Relaxed structures: TiRuO3

A uniaxial stress strained TiRuO3 along [0001]. Positive strain is tensile. The atoms and the rest of the lattice relaxed, so that the only stress is the imposed one.

TiRuO3 (R3c), -1% uniaxial strain along [0001], relaxed in r2SCAN (VASP):
{"group": "R3c", "cell": {"a": 4.905, "c": 14.792}, "sites": [["O", "18b", 0.0026, 0.3495, 0.7175], ["Ru", "6a", 0, 0, 0.2946], ["Ti", "6a", 0, 0, 0.476]]}

TiRuO3 (R3c), -1% uniaxial strain along [0001], relaxed in PBEsol (Quantum ESPRESSO):
{"group": "R3c", "cell": {"a": 4.806, "c": 14.998}, "sites": [["O", "18b", 0.0022, 0.3444, 0.7177], ["Ru", "6a", 0, 0, 0.2959], ["Ti", "6a", 0, 0, 0.4742]]}

TiRuO3 (R3c), +1% uniaxial strain along [0001], relaxed in r2SCAN (VASP):
{"group": "R3c", "cell": {"a": 4.856, "c": 15.091}, "sites": [["O", "18b", 0.0147, 0.3347, 0.6159], ["Ru", "6a", 0, 0, 0.2051], ["Ti", "6a", 0, 0, 0.024]]}

TiRuO3 (R3c), +1% uniaxial strain along [0001], relaxed in PBEsol (Quantum ESPRESSO):
{"group": "R3c", "cell": {"a": 4.76, "c": 15.301}, "sites": [["O", "18b", 0.01, 0.334, 0.6157], ["Ru", "6a", 0, 0, 0.204], ["Ti", "6a", 0, 0, 0.0259]]}

TiRuO3 (R3c), +2% uniaxial strain along [0001], relaxed in r2SCAN (VASP):
{"group": "R3c", "cell": {"a": 4.833, "c": 15.24}, "sites": [["O", "18b", 0.0006, 0.3474, 0.7174], ["Ru", "6a", 0, 0, 0.295], ["Ti", "6a", 0, 0, 0.476]]}

TiRuO3 (R3c), +2% uniaxial strain along [0001], relaxed in PBEsol (Quantum ESPRESSO):
{"group": "R3c", "cell": {"a": 4.738, "c": 15.452}, "sites": [["O", "18b", 0.0096, 0.3335, 0.051], ["Ru", "6a", 0, 0, 0.2961], ["Ti", "6a", 0, 0, 0.4741]]}

TiRuO3 (R3c), +2% uniaxial strain along [0001], other dimensions held, relaxed in r2SCAN (VASP):
{"group": "R3c", "cell": {"a": 4.88, "c": 15.24}, "sites": [["O", "18b", 0.0151, 0.3335, 0.0506], ["Ru", "6a", 0, 0, 0.2946], ["Ti", "6a", 0, 0, 0.4768]]}

TiRuO3 (R3c), +2% uniaxial strain along [0001], other dimensions held, relaxed in PBEsol (Quantum ESPRESSO):
{"group": "R3c", "cell": {"a": 4.782, "c": 15.452}, "sites": [["O", "18b", 0.0009, 0.3443, 0.2824], ["Ru", "6a", 0, 0, 0.2042], ["Ti", "6a", 0, 0, 0.0254]]}
